Relaxed structures: La4RuZn2

In La4RuZn2, one Ru atom in 4 was replaced by Co, Ni or Pd. All runs used one cell of 28 atoms, in which the atoms and the lattice relaxed.

La4RuZn2 (C2/m), relaxed in r2SCAN:
{"group": "C2/m", "cell": {"a": 11.652, "b": 5.277, "c": 7.876, "beta": 131.3}, "sites": [["La", "4i", 0.1449, 0.5, 0.2837], ["La", "4i", 0.2004, 0.5, 0.8101], ["Ru", "2a", 0, 0, 0], ["Zn", "4i", 0.0007, 0, 0.6578]]}

La4RuZn2 (C2/m), relaxed in PBEsol:
{"group": "C2/m", "cell": {"a": 11.592, "b": 5.157, "c": 7.74, "beta": 131.59}, "sites": [["La", "4i", 0.1452, 0.5, 0.0026], ["La", "4i", 0.198, 0.5, 0.5896], ["Ru", "2a", 0, 0, 0], ["Zn", "4i", 0.0019, 0, 0.66]]}

Co substituting for Ru in La4RuZn2 (C2/m), 1 in 4, relaxed in r2SCAN:
{"group": "C2/m", "cell": {"a": 15.771, "b": 10.55, "c": 11.653, "beta": 131.74}, "sites": [["Co", "2a", 0, 0, 0], ["La", "4i", 0.092, 0, 0.2859], ["La", "4i", 0.0927, 0.5, 0.2994], ["La", "4i", 0.1388, 0.5, 0.6414], ["La", "4i", 0.1438, 0, 0.6427], ["La", "8j", 0.1013, 0.2484, 0.8031], ["La", "8j", 0.1408, 0.2522, 0.1437], ["Ru", "2b", 0, 0.5, 0], ["Ru", "4h", 0, 0.2484, 0.5], ["Zn", "4i", 0.1688, 0, 0.0065], ["Zn", "4i", 0.1746, 0.5, 0.0018], ["Zn", "8j", 0.1693, 0.2462, 0.4954]]}

Co substituting for Ru in La4RuZn2 (C2/m), 1 in 4, relaxed in PBEsol:
{"group": "C2/m", "cell": {"a": 15.474, "b": 10.317, "c": 11.528, "beta": 131.62}, "sites": [["Co", "2a", 0, 0, 0], ["La", "4i", 0.0012, 0, 0.6423], ["La", "4i", 0.002, 0.5, 0.3563], ["La", "4i", 0.1963, 0, 0.2908], ["La", "4i", 0.2064, 0.5, 0.3016], ["La", "8j", 0.0017, 0.2511, 0.1448], ["La", "8j", 0.203, 0.2513, 0.8049], ["Ru", "2b", 0, 0.5, 0], ["Ru", "4h", 0, 0.2516, 0.5], ["Zn", "4i", 0.162, 0, 0.9933], ["Zn", "4i", 0.1711, 0.5, 0.9964], ["Zn", "8j", 0.1718, 0.2533, 0.5017]]}

Ni substituting for Ru in La4RuZn2 (C2/m), 1 in 4, relaxed in r2SCAN:
{"group": "C2/m", "cell": {"a": 15.756, "b": 10.489, "c": 11.776, "beta": 131.97}, "sites": [["La", "4i", 0.0012, 0, 0.6412], ["La", "4i", 0.0019, 0.5, 0.6466], ["La", "4i", 0.2036, 0.5, 0.2962], ["La", "4i", 0.2096, 0, 0.3042], ["La", "8j", 0.004, 0.2492, 0.1449], ["La", "8j", 0.2014, 0.249, 0.8051], ["Ni", "2a", 0, 0, 0], ["Ru", "2b", 0, 0.5, 0], ["Ru", "4h", 0, 0.2538, 0.5], ["Zn", "4i", 0.1632, 0, 0.9947], ["Zn", "4i", 0.17, 0.5, 0.9959], ["Zn", "8j", 0.172, 0.2502, 0.5014]]}

Ni substituting for Ru in La4RuZn2 (C2/m), 1 in 4, relaxed in PBEsol:
{"group": "C2/m", "cell": {"a": 15.461, "b": 10.273, "c": 11.493, "beta": 131.03}, "sites": [["La", "4i", 0.0005, 0, 0.6424], ["La", "4i", 0.0006, 0.5, 0.3535], ["La", "4i", 0.2047, 0.5, 0.2996], ["La", "4i", 0.2088, 0, 0.3068], ["La", "8j", 0.0025, 0.25, 0.1459], ["La", "8j", 0.2027, 0.2498, 0.8059], ["Ni", "2a", 0, 0, 0], ["Ru", "2b", 0, 0.5, 0], ["Ru", "4h", 0, 0.2548, 0.5], ["Zn", "4i", 0.1623, 0, 0.9949], ["Zn", "4i", 0.1698, 0.5, 0.995], ["Zn", "8j", 0.1701, 0.2496, 0.4987]]}

Pd substituting for Ru in La4RuZn2 (C2/m), 1 in 4, relaxed in r2SCAN:
{"group": "C2/m", "cell": {"a": 15.792, "b": 10.488, "c": 11.76, "beta": 131.48}, "sites": [["La", "4i", 0.0009, 0, 0.3578], ["La", "4i", 0.0043, 0.5, 0.6483], ["La", "4i", 0.2031, 0.5, 0.2964], ["La", "4i", 0.2201, 0, 0.3177], ["La", "8j", 0.0029, 0.2523, 0.1471], ["La", "8j", 0.2016, 0.2479, 0.8035], ["Pd", "2a", 0, 0, 0], ["Ru", "2b", 0, 0.5, 0], ["Ru", "4h", 0, 0.2541, 0.5], ["Zn", "4i", 0.1682, 0.5, 0.9956], ["Zn", "4i", 0.1688, 0, 0.9961], ["Zn", "8j", 0.1708, 0.2469, 0.4988]]}

Pd substituting for Ru in La4RuZn2 (C2/m), 1 in 4, relaxed in PBEsol:
{"group": "C2/m", "cell": {"a": 15.497, "b": 10.292, "c": 11.488, "beta": 130.69}, "sites": [["La", "4i", 0.0013, 0, 0.3564], ["La", "4i", 0.0022, 0.5, 0.6482], ["La", "4i", 0.2041, 0.5, 0.2994], ["La", "4i", 0.2192, 0, 0.3189], ["La", "8j", 0.0014, 0.2529, 0.1479], ["La", "8j", 0.203, 0.2485, 0.8046], ["Pd", "2a", 0, 0, 0], ["Ru", "2b", 0, 0.5, 0], ["Ru", "4h", 0, 0.2545, 0.5], ["Zn", "4i", 0.1682, 0, 0.9963], ["Zn", "4i", 0.1682, 0.5, 0.9955], ["Zn", "8j", 0.1693, 0.2465, 0.4969]]}
